Relaxed structures: Pb2ZrTiO6

In Pb2ZrTiO6, every Ti atom was replaced by Sn or Hf. Each began in the structure of Pb2ZrTiO6, and the atoms and the lattice relaxed within its symmetry.

Pb2ZrHfO6 (P4mm), held on the lattice of Pb2ZrTiO6, relaxed in PBEsol (VASP):
{"group": "P4mm", "cell": {"a": 5.634, "c": 4.264}, "sites": [["Hf", "1a", 0, 0, 0.5515], ["O", "1a", 0, 0, 0.0913], ["O", "1b", 0.5, 0.5, 0.0864], ["O", "4d", 0.2489, 0.2489, 0.639], ["Pb", "2c", 0, 0.5, 0.003], ["Zr", "1b", 0.5, 0.5, 0.5475]]}
